Relaxed structures: TaNb4CN4

Shear strain was applied to TaNb4CN4 between [010] and [100]. The strain is the decrease of the right angle between them, in hundredths of a radian. Indices refer to the conventional cell of the ordered crystal (Amm2). Only the atoms relaxed in the strained cells.

TaNb4CN4 (Amm2), relaxed in PBE (VASP):
{"group": "Amm2", "cell": {"a": 2.879, "b": 2.978, "c": 25.765}, "sites": [["C", "2a", 0, 0, 0.0675], ["N", "2a", 0, 0, 0.2662], ["N", "2a", 0, 0, 0.4649], ["N", "2a", 0, 0, 0.6688], ["N", "2a", 0, 0, 0.8661], ["Nb", "2b", 0.5, 0, 0.1339], ["Nb", "2b", 0.5, 0, 0.3333], ["Nb", "2b", 0.5, 0, 0.5334], ["Nb", "2b", 0.5, 0, 0.9324], ["Ta", "2b", 0.5, 0, 0.7336]]}

TaNb4CN4 (Amm2), +0.75% shear strain between [010] and [100], relaxed in r2SCAN (VASP):
{"group": "C2", "cell": {"a": 2.971, "b": 25.713, "c": 2.872, "beta": 90.43}, "sites": [["C", "2a", 0, 0.9325, 0], ["N", "2a", 0, 0.134, 0], ["N", "2a", 0, 0.331, 0], ["N", "2a", 0, 0.5352, 0], ["N", "2a", 0, 0.7339, 0], ["Nb", "2b", 0, 0.0677, 0.5], ["Nb", "2b", 0, 0.4666, 0.5], ["Nb", "2b", 0, 0.6668, 0.5], ["Nb", "2b", 0, 0.866, 0.5], ["Ta", "2b", 0, 0.2664, 0.5]]}

TaNb4CN4 (Amm2), +0.75% shear strain between [010] and [100], relaxed in PBE (VASP):
{"group": "C2", "cell": {"a": 2.978, "b": 25.765, "c": 2.879, "beta": 90.43}, "sites": [["C", "2a", 0, 0.9325, 0], ["N", "2a", 0, 0.1339, 0], ["N", "2a", 0, 0.3312, 0], ["N", "2a", 0, 0.5351, 0], ["N", "2a", 0, 0.7338, 0], ["Nb", "2b", 0, 0.0676, 0.5], ["Nb", "2b", 0, 0.4666, 0.5], ["Nb", "2b", 0, 0.6667, 0.5], ["Nb", "2b", 0, 0.8661, 0.5], ["Ta", "2b", 0, 0.2664, 0.5]]}

TaNb4CN4 (Amm2), +1.5% shear strain between [010] and [100], relaxed in r2SCAN (VASP):
{"group": "C2", "cell": {"a": 2.971, "b": 25.713, "c": 2.872, "beta": 90.86}, "sites": [["C", "2a", 0, 0.9325, 0], ["N", "2a", 0, 0.134, 0], ["N", "2a", 0, 0.331, 0], ["N", "2a", 0, 0.5352, 0], ["N", "2a", 0, 0.7339, 0], ["Nb", "2b", 0, 0.0677, 0.5], ["Nb", "2b", 0, 0.4666, 0.5], ["Nb", "2b", 0, 0.6668, 0.5], ["Nb", "2b", 0, 0.866, 0.5], ["Ta", "2b", 0, 0.2664, 0.5]]}

TaNb4CN4 (Amm2), +1.5% shear strain between [010] and [100], relaxed in PBE (VASP):
{"group": "C2", "cell": {"a": 2.978, "b": 25.765, "c": 2.879, "beta": 90.86}, "sites": [["C", "2a", 0, 0.9325, 0], ["N", "2a", 0, 0.1339, 0], ["N", "2a", 0, 0.3312, 0], ["N", "2a", 0, 0.5351, 0], ["N", "2a", 0, 0.7338, 0], ["Nb", "2b", 0, 0.0676, 0.5], ["Nb", "2b", 0, 0.4666, 0.5], ["Nb", "2b", 0, 0.6667, 0.5], ["Nb", "2b", 0, 0.8661, 0.5], ["Ta", "2b", 0, 0.2664, 0.5]]}

TaNb4CN4 (Amm2), +2.25% shear strain between [010] and [100], relaxed in r2SCAN (VASP):
{"group": "C2", "cell": {"a": 2.971, "b": 25.713, "c": 2.872, "beta": 91.29}, "sites": [["C", "2a", 0, 0.9325, 0], ["N", "2a", 0, 0.134, 0], ["N", "2a", 0, 0.331, 0], ["N", "2a", 0, 0.5352, 0], ["N", "2a", 0, 0.7338, 0], ["Nb", "2b", 0, 0.0677, 0.5], ["Nb", "2b", 0, 0.4666, 0.5], ["Nb", "2b", 0, 0.6668, 0.5], ["Nb", "2b", 0, 0.866, 0.5], ["Ta", "2b", 0, 0.2664, 0.5]]}

TaNb4CN4 (Amm2), +2.25% shear strain between [010] and [100], relaxed in PBE (VASP):
{"group": "C2", "cell": {"a": 2.978, "b": 25.765, "c": 2.879, "beta": 91.29}, "sites": [["C", "2a", 0, 0.9325, 0], ["N", "2a", 0, 0.1339, 0], ["N", "2a", 0, 0.3312, 0], ["N", "2a", 0, 0.5351, 0], ["N", "2a", 0, 0.7337, 0], ["Nb", "2b", 0, 0.0676, 0.5], ["Nb", "2b", 0, 0.4666, 0.5], ["Nb", "2b", 0, 0.6668, 0.5], ["Nb", "2b", 0, 0.8661, 0.5], ["Ta", "2b", 0, 0.2665, 0.5]]}
